Crystal record: Rb2Li2HfTe4 (C2/m)

This crystal was built from Rb2Cu2HfTe4 (C2/m) by replacing Cu by Li.

How was it computed?
VASP relaxed the cell in r2SCAN, with PBE PAW potentials (Li_sv, Rb_sv, Te, Hf_pv), a 520 eV cutoff, Gaussian smearing of 0.1 eV. That geometry also served for the hybrid HSE06 (VASP). A copy was also relaxed with PBEsol (VASP) and the machine-learned potential PET-OMat-S.

Computing times, on virtual CPUs of a shared AMD EPYC server
Method | k-points | One run
r2SCAN (VASP) | 7×7×4 | not given
r2SCAN (GPAW) | 7×7×4 | 15 min on 8 CPUs
PBEsol (VASP) | 7×7×4 | not given
HSE06 (VASP) | 8×8×4 | not given
PET-OMat-S | n/a | under 1 s on 1 CPU
One run is the wall time to compute the 9-atom cell from scratch, at fixed geometry with those k-points, plus any analysis of its bands, orbitals and charges, which differs between methods. HSE06 (VASP) takes its exact exchange from every second k-point along each axis.

Spin-orbit coupling is left out of the properties listed below, though the crystal holds Te.

Where are the atoms?
data_Rb2Li2HfTe4
_symmetry_space_group_name_H-M 'C2/m'
_symmetry_Int_Tables_number 12
_cell_length_a 16.294
_cell_length_b 4.374
_cell_length_c 8.493
_cell_angle_alpha 90
_cell_angle_beta 109.73
_cell_angle_gamma 90
loop_
_atom_site_label
_atom_site_fract_x
_atom_site_fract_y
_atom_site_fract_z
Li1 0.3184 0 0.0165
Rb1 0.1371 0 0.5645
Te1 0.1879 0 0.1725
Te2 0.4863 0 0.2246
Hf1 0 0 0

Hf has 6 Te at 2.91 to 2.96 Å.

What does the calculation predict?
Band gap (eV): r2SCAN gives 0.78, HSE06 gives 1.15, PBEsol gives 0.35
Formation energy (eV/atom): r2SCAN gives −1.204, PBEsol gives −0.989, PET-OMat-S gives −1.013
Volume per atom (Å³): r2SCAN gives 31.65, PBEsol gives 30.38, PET-OMat-S gives 32.03
Bulk modulus (GPa): PET-OMat-S gives 25

In r2SCAN the gap is direct; the valence edge is mainly Te p; the conduction edge is mainly Hf d.

What is known of its stability?
At 0 K, PET-OMat-S finds no imaginary vibration in a supercell of 18 atoms.